Relaxed structures: Hf3Ru2Ir

Superlattices of Hf3Ru2Ir and Zr3Ru2Ir were built with (110) interfaces. Each has n planes of Hf and then n of Zr, and n was varied. Each stands free: its atoms and lattice relaxed, so the two kinds of layer share one in-plane lattice. The two pure crystals are given unstrained, in the same structure.

Hf3Ru2Ir (P4/mmm), relaxed in PBEsol:
{"group": "P4/mmm", "cell": {"a": 3.242, "c": 9.537}, "sites": [["Hf", "1a", 0, 0, 0], ["Hf", "2g", 0, 0, 0.332], ["Ir", "1d", 0.5, 0.5, 0.5], ["Ru", "2h", 0.5, 0.5, 0.1674]]}

Hf3Ru2Ir (P4/mmm), relaxed in HSE12s:
{"group": "P4/mmm", "cell": {"a": 3.265, "c": 9.562}, "sites": [["Hf", "1a", 0, 0, 0], ["Hf", "2g", 0, 0, 0.3337], ["Ir", "1d", 0.5, 0.5, 0.5], ["Ru", "2h", 0.5, 0.5, 0.1678]]}

Hf3Ru2Ir (P4/mmm), relaxed in HSE06:
{"group": "P4/mmm", "cell": {"a": 3.268, "c": 9.57}, "sites": [["Hf", "1a", 0, 0, 0], ["Hf", "2g", 0, 0, 0.3337], ["Ir", "1d", 0.5, 0.5, 0.5], ["Ru", "2h", 0.5, 0.5, 0.1677]]}

Hf3Zr3Ru4Ir2 (P4/mmm), 1 + 1 superlattice, relaxed in PBEsol:
{"group": "P4/mmm", "cell": {"a": 4.604, "c": 9.552}, "sites": [["Hf", "1c", 0.5, 0.5, 0], ["Hf", "2h", 0.5, 0.5, 0.3323], ["Ir", "2e", 0, 0.5, 0.5], ["Ru", "4i", 0, 0.5, 0.1673], ["Zr", "1a", 0, 0, 0], ["Zr", "2g", 0, 0, 0.3322]]}

Hf3Zr3Ru4Ir2 (P4/mmm), 1 + 1 superlattice, relaxed in HSE12s:
{"group": "P4/mmm", "cell": {"a": 4.625, "c": 9.588}, "sites": [["Hf", "1c", 0.5, 0.5, 0], ["Hf", "2h", 0.5, 0.5, 0.3333], ["Ir", "2e", 0, 0.5, 0.5], ["Ru", "4i", 0, 0.5, 0.1678], ["Zr", "1a", 0, 0, 0], ["Zr", "2g", 0, 0, 0.3335]]}

Hf3Zr3Ru4Ir2 (P4/mmm), 1 + 1 superlattice, relaxed in HSE06:
{"group": "P4/mmm", "cell": {"a": 4.631, "c": 9.594}, "sites": [["Hf", "1c", 0.5, 0.5, 0], ["Hf", "2h", 0.5, 0.5, 0.3332], ["Ir", "2e", 0, 0.5, 0.5], ["Ru", "4i", 0, 0.5, 0.1677], ["Zr", "1a", 0, 0, 0], ["Zr", "2g", 0, 0, 0.3334]]}

Hf3Zr3Ru4Ir2 (Pmma), 2 + 2 superlattice, relaxed in PBEsol:
{"group": "Pmma", "cell": {"a": 4.6, "b": 9.547, "c": 9.226}, "sites": [["Hf", "2e", 0.25, 0, 0.6244], ["Hf", "4k", 0.25, 0.3312, 0.6242], ["Ir", "2f", 0.25, 0.5, 0.3793], ["Ir", "2f", 0.25, 0.5, 0.864], ["Ru", "4k", 0.25, 0.167, 0.3768], ["Ru", "4k", 0.25, 0.1671, 0.8717], ["Zr", "2e", 0.25, 0, 0.1251], ["Zr", "4k", 0.25, 0.3341, 0.1237]]}

Hf3Zr3Ru4Ir2 (Pmma), 2 + 2 superlattice, relaxed in HSE06:
{"group": "Pmma", "cell": {"a": 4.583, "b": 9.61, "c": 9.39}, "sites": [["Hf", "2e", 0.25, 0, 0.6251], ["Hf", "4k", 0.25, 0.3287, 0.6216], ["Ir", "2f", 0.25, 0.5, 0.3829], ["Ir", "2f", 0.25, 0.5, 0.8405], ["Ru", "4k", 0.25, 0.1658, 0.3753], ["Ru", "4k", 0.25, 0.1669, 0.8711], ["Zr", "2e", 0.25, 0, 0.124], ["Zr", "4k", 0.25, 0.3407, 0.1207]]}

Zr3Ru2Ir (P4/mmm), relaxed in PBEsol:
{"group": "P4/mmm", "cell": {"a": 3.262, "c": 9.614}, "sites": [["Ir", "1d", 0.5, 0.5, 0.5], ["Ru", "2h", 0.5, 0.5, 0.1671], ["Zr", "1a", 0, 0, 0], ["Zr", "2g", 0, 0, 0.332]]}

Zr3Ru2Ir (P4/mmm), relaxed in HSE12s:
{"group": "P4/mmm", "cell": {"a": 3.283, "c": 9.603}, "sites": [["Ir", "1d", 0.5, 0.5, 0.5], ["Ru", "2h", 0.5, 0.5, 0.1678], ["Zr", "1a", 0, 0, 0], ["Zr", "2g", 0, 0, 0.3336]]}

Zr3Ru2Ir (P4/mmm), relaxed in HSE06:
{"group": "P4/mmm", "cell": {"a": 3.287, "c": 9.614}, "sites": [["Ir", "1d", 0.5, 0.5, 0.5], ["Ru", "2h", 0.5, 0.5, 0.1677], ["Zr", "1a", 0, 0, 0], ["Zr", "2g", 0, 0, 0.3336]]}
